Crystal record: NbMo2C (Cmcm)

This crystal was derived from NbV2C (Cmcm) by replacing V by Mo.

Method
r2SCAN: meta-GGA DFT, gave the structure
HSE06: hybrid DFT, relaxed for itself
PBEsol: plane-wave DFT, relaxed for itself
PET-MAD-S 1.6: machine-learned potential, relaxed for itself

Computing times, on virtual CPUs of a shared AMD EPYC server
Method | k-points | One run
r2SCAN | 12×12×5 | 60 s on 1 CPU
PBEsol | 12×12×5 | 40 s on 1 CPU
r2SCAN+SOC | 12×12×5 | 68 s on 2 CPUs
HSE12s | 10×10×4 | 50 s on 6 CPUs
HSE06 | 10×10×4 | 42 s on 6 CPUs
PET-MAD-S 1.6 | n/a | under 1 s on 1 CPU
One run is the wall time to compute the 8-atom cell from scratch, at fixed geometry with those k-points, plus any analysis of its bands, orbitals and charges, which differs between methods.

The formation energy's elemental references include diamond-cubic C. HSE06 tends to make a metal's bands too wide and its moments too large, so a GGA is often nearer to measurement. The density of states is a broadened average over interpolated bands, and can be 20% or more from the value at the Fermi level itself.

Structure
The crystal is orthorhombic, Cmcm (No. 63), with a = 3.128 Å, b = 9.281 Å, c = 7.322 Å. Its sites are C 4c (0, 0.242, 1/4); Mo 8f (0, 0.650, 0.061); Nb 4c (0, 0.060, 3/4).

Stability
At 0 K, r2SCAN finds no imaginary vibration at the zone centre.

Properties
Property | r2SCAN | HSE06 | PBEsol | PET-MAD-S 1.6
Formation energy (eV/atom) | −0.073 | −0.074 | −0.089 | −0.042
Volume per atom (Å³) | 13.28 | 13.06 | 13.03 | 13.47
Bulk modulus (GPa) | n/a | n/a | 285 | 228
Density of states at E_F (states/eV per atom) | 0.57 | 0.46 | 0.61 | n/a
Shear modulus (GPa) | n/a | n/a | 122 | 99
Debye temperature from elasticity (K) | n/a | n/a | 509 | 460
Highest phonon at Γ (cm⁻¹) | 497 | 514 | 516 | 496

It has no band gap in r2SCAN, and the states at the Fermi level are mainly Mo d and Nb d. It has none in HSE12s or HSE06 either.